Crystal record: Hf2ZrAl6 (P6/mmm)

Hf2ZrAl6 was built from Sc2ZrAl6 (P6/mmm) by replacing Sc by Hf.

How was it computed?
Our DFT code relaxed the cell in r2SCAN, with our DFT code's soft PAW datasets, plane waves to 500 eV, Gaussian smearing of 0.1 eV. A copy was also relaxed with PBEsol (our DFT code) and the machine-learned potential PET-OMat-S.

Computing times, on virtual CPUs of a shared AMD EPYC server
Method | k-points | One run
r2SCAN (our DFT code) | 5×5×9 | 46 s on 1 CPU
PBEsol (our DFT code) | 5×5×9 | 23 s on 1 CPU
MS0 (VASP) | 5×5×9 | not given
revTPSS (VASP) | 5×5×9 | not given
HSE06 (our DFT code) | 5×5×9 | 46 s on 4 CPUs
HISS (our DFT code) | 5×5×9 | 54 s on 4 CPUs
PET-OMat-S | n/a | under 1 s on 1 CPU
One run is the wall time to compute the 9-atom cell from scratch, at fixed geometry with those k-points, plus any analysis of its bands, orbitals and charges, which differs between methods.

A machine-learned potential finds that this structure, once disturbed, distorts and gains at least 50 meV per atom. The density of states is a broadened average over interpolated bands, and can be 20% or more from the value at the Fermi level itself.

Where are the atoms?
The crystal is hexagonal (P6/mmm). Its primitive cell in fractional coordinates:
a, b, c = 7.653, 7.653, 3.123 Å; α, β, γ = 90°, 90°, 120°
Al 0.3342 0 0.5
Al 0.6658 0 0.5
Al 0.3342 0.3342 0.5
Al 0.6658 0.6658 0.5
Al 0 0.3342 0.5
Al 0 0.6658 0.5
Hf 0.3333 0.6667 0
Hf 0.6667 0.3333 0
Zr 0 0 0

What does the calculation predict?
Formation energy (eV/atom): r2SCAN gives −0.419, PBEsol gives −0.379, PET-OMat-S gives −0.370
Volume per atom (Å³): r2SCAN gives 17.60, PBEsol gives 17.40, PET-OMat-S gives 17.82
Bulk modulus (GPa): PBEsol gives 115, PET-OMat-S gives 109
Density of states at E_F (states/eV per atom): r2SCAN gives 0.42, PBEsol gives 0.46
Shear modulus (GPa): PBEsol gives 72, PET-OMat-S gives 60
Debye temperature from elasticity (K): PBEsol gives 426, PET-OMat-S gives 391

It has no band gap in r2SCAN, and the states at the Fermi level are mainly Hf d and Zr d. It has none in HSE06 or HISS either.

What is known of its stability?
At 0 K, PBEsol finds no imaginary vibration at the zone centre, though PET-OMat-S finds it unstable, with imaginary vibration in a supercell of 36 atoms (down to 67i cm⁻¹).